Relaxed structures: Hf2VRe3

In Hf2VRe3, a fraction x of the Hf atoms was replaced by Zr. Every composition used one cell of 12 atoms with 4 of these sites, and the atoms and the lattice relaxed.

Zr2VRe3 (P63/mmc), relaxed in PBE (Quantum ESPRESSO):
{"group": "P6_3/mmc", "cell": {"a": 5.311, "c": 8.497}, "sites": [["Re", "6h", 0.169, 0.3381, 0.75], ["V", "2a", 0, 0, 0], ["Zr", "4f", "1/3", "2/3", 0.0625]]}
